Orthorhombic In6Al2Te7S from first principles

This crystal was modelled from In6Ga2Te7S (Amm2; itself made from InTe by substitution) by replacing Ga by Al.

Method
The geometry is from PBE (GPAW, 550 eV cutoff) under symmetry constraints. Single-point runs followed with the hybrid HSE06 (VASP). Values from the machine-learned potential MACE-MPA-0 follow a separate relaxation.

Computing times, on virtual CPUs of a shared server
Method | k-points | One run
PBE (GPAW) | 4×3×3 | 3.4 min on 4 CPUs
HSE06 (VASP) | 2×2×2 | not given
MACE-MPA-0 | n/a | under 1 s on 1 CPU
One run is the wall time to compute the 16-atom cell from scratch, at fixed geometry with those k-points, plus any analysis of its bands, orbitals and charges, which differs between methods.

Spin-orbit coupling is left out of the properties listed below, though the crystal holds Te. The formation energy's elemental references include the S8 molecule.

Properties
Property | PBE | HSE06 | MACE-MPA-0
Band gap (eV) | 0.04 | 0.42 | n/a
Formation energy (eV/atom) | −0.344 | n/a | −0.370
Volume per atom (Å³) | 31.57 | n/a | 32.13

The PBE gap is so narrow that the bands may be crossed or inverted.

Stability
At 0 K, MACE-MPA-0 finds it unstable, with imaginary vibration at the zone centre (down to 29i cm⁻¹).

Structure
{"space_group": "Amm2 (No. 38)", "abc_angstrom": [6.915, 12.068, 12.105], "angles": [90, 90, 90], "sites": [["S", "2b", 0.5, 0, 0.8401], ["Al", "4c", 0.2487, 0, 0.5004], ["In", "8f", 0.2548, 0.2516, 0.248], ["In", "4c", 0.2566, 0, 0.994], ["Te", "2b", 0.5, 0, 0.1839], ["Te", "4e", 0.5, 0.3321, 0.0004], ["Te", "4d", 0, 0.3164, 0.4966], ["Te", "2a", 0, 0, 0.3318], ["Te", "2a", 0, 0, 0.6695]]}

Al has 4 Te at 2.67 Å.